Relaxed structures: TaNbN2

Biaxial strain was applied to TaNbN2 in the (0001) plane. Positive strain is tensile. The atoms and the rest of the lattice relaxed, so that the only stress is the imposed one.

TaNbN2 (P-6m2), -1.2% biaxial strain in the (0001) plane, relaxed in PBEsol (GPAW):
{"group": "P-6m2", "cell": {"a": 2.893, "c": 5.753}, "sites": [["N", "2h", "1/3", "2/3", 0.2504], ["Nb", "1a", 0, 0, 0], ["Ta", "1b", 0, 0, 0.5]]}

TaNbN2 (P-6m2), -2.4% biaxial strain in the (0001) plane, relaxed in PBEsol (GPAW):
{"group": "P-6m2", "cell": {"a": 2.857, "c": 5.782}, "sites": [["N", "2h", "1/3", "2/3", 0.2503], ["Nb", "1a", 0, 0, 0], ["Ta", "1b", 0, 0, 0.5]]}

TaNbN2 (P-6m2), -3.6% biaxial strain in the (0001) plane, relaxed in PBEsol (GPAW):
{"group": "P-6m2", "cell": {"a": 2.822, "c": 5.812}, "sites": [["N", "2h", "1/3", "2/3", 0.2502], ["Nb", "1a", 0, 0, 0], ["Ta", "1b", 0, 0, 0.5]]}

TaNbN2 (P-6m2), -3.6% biaxial strain in the (0001) plane, other dimensions held, relaxed in PBEsol (GPAW):
{"group": "P-6m2", "cell": {"a": 2.822, "c": 5.727}, "sites": [["N", "2h", "1/3", "2/3", 0.2501], ["Nb", "1a", 0, 0, 0], ["Ta", "1b", 0, 0, 0.5]]}
